Relaxed structures: WP2

Films of WP2 with (010) faces were cut to different thicknesses. Each has the bulk's composition, and bare surfaces. The in-plane lattice was held at the bulk's, and all atoms relaxed.

WP2 (Cmc21), relaxed in PBE (GPAW):
{"group": "Cmc2_1", "cell": {"a": 3.188, "b": 11.221, "c": 5.009}, "sites": [["P", "4a", 0, 0.0696, 0.8828], ["P", "4a", 0, 0.2018, 0.2002], ["W", "4a", 0, 0.4067, 0.0001]]}

The (010) surface of WP2 (Cmc21), 5.6 Å film, relaxed in PBE (GPAW):
6
Lattice="5.0087 0 0 0 3.1881 0 0 0 17.5313" pbc="T T F"
P 3.645 1.594 6.461
P 1.876 1.594 7.834
W 4.912 0 7.878
W 2.408 0 9.653
P 4.38 1.594 9.697
P 1.141 1.594 11.071

The (010) surface of WP2 (Cmc21), 11.2 Å film, relaxed in PBE (GPAW):
12
Lattice="5.0087 0 0 0 3.1881 0 0 0 23.1431" pbc="T T F"
P 3.615 1.594 6.463
W 4.954 0 7.819
P 1.909 1.594 7.921
P 4.407 1.594 9.591
W 2.484 0 9.787
P 0.993 1.594 11.045
P 3.498 0 12.098
W 4.988 1.594 13.356
P 1.902 0 13.553
P 4.413 0 15.222
W 2.45 1.594 15.324
P 1.11 0 16.68

The (010) surface of WP2 (Cmc21), 16.8 Å film, relaxed in PBE (GPAW):
18
Lattice="5.0087 0 0 0 3.1881 0 0 0 28.7549" pbc="T T F"
P 3.625 1.594 6.46
W 4.963 0 7.819
P 1.917 1.594 7.918
P 4.416 1.594 9.595
W 2.494 0 9.787
P 1.012 1.594 11.041
P 3.479 0 12.11
W 4.99 1.594 13.328
P 1.898 0 13.602
P 4.402 0 15.153
W 2.486 1.594 15.427
P 0.975 0 16.645
P 3.516 1.594 17.714
W 4.999 0 18.968
P 1.912 1.594 19.16
P 4.421 1.594 20.836
W 2.459 0 20.936
P 1.12 1.594 22.295

The (010) surface of WP2 (Cmc21), 22.4 Å film, relaxed in PBE (GPAW):
24
Lattice="5.0087 0 0 0 3.1881 0 0 0 34.3667" pbc="T T F"
P 3.63 1.594 6.462
W 4.969 0 7.819
P 1.922 1.594 7.919
P 4.421 1.594 9.594
W 2.499 0 9.787
P 1.016 1.594 11.041
P 3.485 0 12.108
W 4.995 1.594 13.328
P 1.902 0 13.6
P 4.407 0 15.157
W 2.49 1.594 15.426
P 0.988 0 16.642
P 3.492 1.594 17.725
W 4.994 0 18.941
P 1.903 1.594 19.21
P 4.406 1.594 20.766
W 2.491 0 21.038
P 0.98 1.594 22.258
P 3.521 0 23.325
W 5.003 1.594 24.58
P 1.917 0 24.772
P 4.427 0 26.448
W 2.464 1.594 26.547
P 1.126 0 27.905
